Relaxed structures: Pd2Si

In Pd2Si at 6 GPa, every Pd atom was replaced by Co, Ru or Pt. Each began in the structure of Pd2Si, and the atoms and the lattice relaxed at 6 GPa within its symmetry.

Ru2Si (P63/mmc), at 6 GPa, relaxed in r2SCAN (VASP):
{"group": "P6_3/mmc", "cell": {"a": 4.129, "c": 5.242}, "sites": [["Ru", "2a", 0, 0, 0], ["Ru", "2c", "1/3", "2/3", 0.25], ["Si", "2d", "1/3", "2/3", 0.75]]}

Ru2Si (P63/mmc), at 6 GPa, relaxed in PBEsol (VASP):
{"group": "P6_3/mmc", "cell": {"a": 4.114, "c": 5.22}, "sites": [["Ru", "2a", 0, 0, 0], ["Ru", "2c", "1/3", "2/3", 0.25], ["Si", "2d", "1/3", "2/3", 0.75]]}

Pt2Si (P63/mmc), at 6 GPa, relaxed in r2SCAN (VASP):
{"group": "P6_3/mmc", "cell": {"a": 4.035, "c": 6.174}, "sites": [["Pt", "2a", 0, 0, 0], ["Pt", "2c", "1/3", "2/3", 0.25], ["Si", "2d", "1/3", "2/3", 0.75]]}

Pt2Si (P63/mmc), at 6 GPa, relaxed in PBEsol (VASP):
{"group": "P6_3/mmc", "cell": {"a": 4.064, "c": 5.95}, "sites": [["Pt", "2a", 0, 0, 0], ["Pt", "2c", "1/3", "2/3", 0.25], ["Si", "2d", "1/3", "2/3", 0.75]]}
